Relaxed structures: ZrAgAl

In ZrAgAl, every Al atom was replaced by Ga or Sn. Each began in the structure of ZrAgAl, and the atoms and the lattice relaxed within its symmetry.

ZrAgAl (I4mm), relaxed in LDA (GPAW):
{"group": "I4mm", "cell": {"a": 3.01, "c": 11.407}, "sites": [["Ag", "2a", 0, 0, 0.6895], ["Al", "2a", 0, 0, 0.3325], ["Zr", "2a", 0, 0, 0.0015]]}

ZrAgAl (I4mm), relaxed in OFR2 (VASP):
{"group": "I4mm", "cell": {"a": 3.044, "c": 11.562}, "sites": [["Ag", "2a", 0, 0, 0.6897], ["Al", "2a", 0, 0, 0.333], ["Zr", "2a", 0, 0, 0.0009]]}

ZrAgAl (I4mm), relaxed in r2SCAN+D3(BJ)-ATM (our DFT code):
{"group": "I4mm", "cell": {"a": 3.05, "c": 11.603}, "sites": [["Ag", "2a", 0, 0, 0.6901], ["Al", "2a", 0, 0, 0.3331], ["Zr", "2a", 0, 0, 0.0003]]}

ZrAgAl (I4mm), relaxed in HSE06 (our DFT code):
{"group": "I4mm", "cell": {"a": 3.061, "c": 11.721}, "sites": [["Ag", "2a", 0, 0, 0.6895], ["Al", "2a", 0, 0, 0.3351], ["Zr", "2a", 0, 0, 0.999]]}

ZrAgAl (I4mm), relaxed in HISS (our DFT code):
{"group": "I4mm", "cell": {"a": 3.06, "c": 11.722}, "sites": [["Ag", "2a", 0, 0, 0.6895], ["Al", "2a", 0, 0, 0.3352], ["Zr", "2a", 0, 0, 0.9988]]}

ZrAgGa (I4mm), relaxed in PBEsol (our DFT code):
{"group": "I4mm", "cell": {"a": 3.045, "c": 11.398}, "sites": [["Ag", "2a", 0, 0, 0.6885], ["Ga", "2a", 0, 0, 0.3361], ["Zr", "2a", 0, 0, 0.9989]]}

ZrAgGa (I4mm), relaxed in LDA (GPAW):
{"group": "I4mm", "cell": {"a": 3.015, "c": 11.242}, "sites": [["Ag", "2a", 0, 0, 0.6888], ["Ga", "2a", 0, 0, 0.3355], ["Zr", "2a", 0, 0, 0.9992]]}

ZrAgGa (I4mm), relaxed in OFR2 (VASP):
{"group": "I4mm", "cell": {"a": 3.047, "c": 11.454}, "sites": [["Ag", "2a", 0, 0, 0.6886], ["Ga", "2a", 0, 0, 0.3363], ["Zr", "2a", 0, 0, 0.9987]]}

ZrAgGa (I4mm), relaxed in r2SCAN+D3(BJ)-ATM (our DFT code):
{"group": "I4mm", "cell": {"a": 3.053, "c": 11.532}, "sites": [["Ag", "2a", 0, 0, 0.6885], ["Ga", "2a", 0, 0, 0.3367], ["Zr", "2a", 0, 0, 0.9983]]}

ZrAgGa (I4mm), relaxed in HSE06 (our DFT code):
{"group": "I4mm", "cell": {"a": 3.065, "c": 11.675}, "sites": [["Ag", "2a", 0, 0, 0.6878], ["Ga", "2a", 0, 0, 0.3382], ["Zr", "2a", 0, 0, 0.9974]]}

ZrAgGa (I4mm), relaxed in HISS (our DFT code):
{"group": "I4mm", "cell": {"a": 3.058, "c": 11.679}, "sites": [["Ag", "2a", 0, 0, 0.6883], ["Ga", "2a", 0, 0, 0.3382], ["Zr", "2a", 0, 0, 0.997]]}

ZrAgSn (I4mm), relaxed in PBEsol (our DFT code):
{"group": "I4mm", "cell": {"a": 3.182, "c": 12.064}, "sites": [["Ag", "2a", 0, 0, 0.6741], ["Sn", "2a", 0, 0, 0.3359], ["Zr", "2a", 0, 0, 0.0136]]}

ZrAgSn (I4mm), relaxed in LDA (GPAW):
{"group": "I4mm", "cell": {"a": 3.154, "c": 11.867}, "sites": [["Ag", "2a", 0, 0, 0.6742], ["Sn", "2a", 0, 0, 0.3354], ["Zr", "2a", 0, 0, 0.0139]]}

ZrAgSn (I4mm), relaxed in OFR2 (VASP):
{"group": "I4mm", "cell": {"a": 3.176, "c": 12.231}, "sites": [["Ag", "2a", 0, 0, 0.6734], ["Sn", "2a", 0, 0, 0.3366], ["Zr", "2a", 0, 0, 0.0135]]}

ZrAgSn (I4mm), relaxed in r2SCAN+D3(BJ)-ATM (our DFT code):
{"group": "I4mm", "cell": {"a": 3.182, "c": 12.308}, "sites": [["Ag", "2a", 0, 0, 0.6737], ["Sn", "2a", 0, 0, 0.3368], ["Zr", "2a", 0, 0, 0.013]]}

ZrAgSn (I4mm), relaxed in HSE06 (our DFT code):
{"group": "I4mm", "cell": {"a": 3.144, "c": 12.754}, "sites": [["Ag", "2a", 0, 0, 0.6735], ["Sn", "2a", 0, 0, 0.3388], ["Zr", "2a", 0, 0, 0.0112]]}

ZrAgSn (I4mm), relaxed in HISS (our DFT code):
{"group": "I4mm", "cell": {"a": 3.135, "c": 12.784}, "sites": [["Ag", "2a", 0, 0, 0.6742], ["Sn", "2a", 0, 0, 0.3387], ["Zr", "2a", 0, 0, 0.0105]]}

ZrAgSn (I4mm), held on the lattice of ZrAgAl, relaxed in r2SCAN (our DFT code):
{"group": "I4mm", "cell": {"a": 3.061, "c": 11.651}, "sites": [["Ag", "2a", 0, 0, 0.6767], ["Sn", "2a", 0, 0, 0.3351], ["Zr", "2a", 0, 0, 0.0116]]}

ZrAgSn (I4mm), held on the lattice of ZrAgAl, relaxed in PBEsol (our DFT code):
{"group": "I4mm", "cell": {"a": 3.041, "c": 11.527}, "sites": [["Ag", "2a", 0, 0, 0.6766], ["Sn", "2a", 0, 0, 0.3351], ["Zr", "2a", 0, 0, 0.0118]]}

ZrAgSn (I4mm), held on the lattice of ZrAgAl, relaxed in LDA (GPAW):
{"group": "I4mm", "cell": {"a": 3.01, "c": 11.406}, "sites": [["Ag", "2a", 0, 0, 0.6765], ["Sn", "2a", 0, 0, 0.3351], ["Zr", "2a", 0, 0, 0.0119]]}

ZrAgSn (I4mm), held on the lattice of ZrAgAl, relaxed in OFR2 (VASP):
{"group": "I4mm", "cell": {"a": 3.044, "c": 11.562}, "sites": [["Ag", "2a", 0, 0, 0.6765], ["Sn", "2a", 0, 0, 0.3351], ["Zr", "2a", 0, 0, 0.0119]]}

ZrAgSn (I4mm), held on the lattice of ZrAgAl, relaxed in r2SCAN+D3(BJ)-ATM (our DFT code):
{"group": "I4mm", "cell": {"a": 3.05, "c": 11.6}, "sites": [["Ag", "2a", 0, 0, 0.6769], ["Sn", "2a", 0, 0, 0.3351], ["Zr", "2a", 0, 0, 0.0115]]}

ZrAgSn (I4mm), held on the lattice of ZrAgAl, relaxed in HSE06 (our DFT code):
{"group": "I4mm", "cell": {"a": 3.06, "c": 11.725}, "sites": [["Ag", "2a", 0, 0, 0.6767], ["Sn", "2a", 0, 0, 0.3353], ["Zr", "2a", 0, 0, 0.0115]]}

ZrAgSn (I4mm), held on the lattice of ZrAgAl, relaxed in HISS (our DFT code):
{"group": "I4mm", "cell": {"a": 3.06, "c": 11.722}, "sites": [["Ag", "2a", 0, 0, 0.6773], ["Sn", "2a", 0, 0, 0.3351], ["Zr", "2a", 0, 0, 0.011]]}
